Tetragonal Hf5NbB4 from first principles

Hf5NbB4 was modelled from Nb3B2 (P4/mbm) by replacing 83.3% of the Nb by Hf in an ordered pattern.

Method
Structure relaxed by r2SCAN in our DFT code. Relaxed separately: the hybrid HSE06 (our DFT code), PBEsol (VASP) and the machine-learned potential PET-OMat-S.

Computing times, on virtual CPUs of a shared AMD EPYC server
Method | k-points | One run
r2SCAN (our DFT code) | 5×5×9 | 53 s on 1 CPU
r2SCAN (VASP) | 5×5×9 | not given
PBEsol (VASP) | 5×5×9 | not given
SCAN (VASP) | 5×5×9 | not given
mBEEF (VASP) | 5×5×9 | not given
HSE06 (our DFT code) | 5×5×9 | 50 s on 6 CPUs
HISS (our DFT code) | 5×5×9 | 47 s on 6 CPUs
PET-OMat-S | n/a | under 1 s on 1 CPU
One run is the wall time to compute the 10-atom cell from scratch, at fixed geometry with those k-points, plus any analysis of its bands, orbitals and charges, which differs between methods.

HSE06 tends to make a metal's bands too wide and its moments too large, so a GGA is often nearer to measurement. The density of states is a broadened average over interpolated bands, and can be 20% or more from the value at the Fermi level itself.

Structure
data_Hf5NbB4
_symmetry_space_group_name_H-M 'P4/m'
_symmetry_Int_Tables_number 83
_cell_length_a 6.421
_cell_length_b 6.421
_cell_length_c 3.45
_cell_angle_alpha 90
_cell_angle_beta 90
_cell_angle_gamma 90
loop_
_atom_site_label
_atom_site_fract_x
_atom_site_fract_y
_atom_site_fract_z
B1 0.1029 0.4026 0
Nb1 0 0 0
Hf1 0.5 0.5 0
Hf2 0.3131 0.1745 0.5

Stability
At 0 K, PET-OMat-S finds no imaginary vibration in a supercell of 20 atoms. Its r2SCAN energy of mixing from Nb3B2 and Hf3B2 in the P4/mbm structure is −11 meV/atom.

Properties
Property | Method and value
Formation energy (eV/atom) | r2SCAN gives −0.532, HSE06 gives −0.506, PBEsol gives −0.541, PET-OMat-S gives −0.482
Volume per atom (Å³) | r2SCAN gives 14.23, HSE06 gives 14.29, PBEsol gives 13.88, PET-OMat-S gives 14.32
Bulk modulus (GPa) | PET-OMat-S gives 166
Density of states within 0.4 eV of E_F (states/eV per atom) | r2SCAN gives 0.71, HSE06 gives 0.59, PBEsol gives 0.74

It has no band gap in r2SCAN. It has none in HSE06 or HISS either.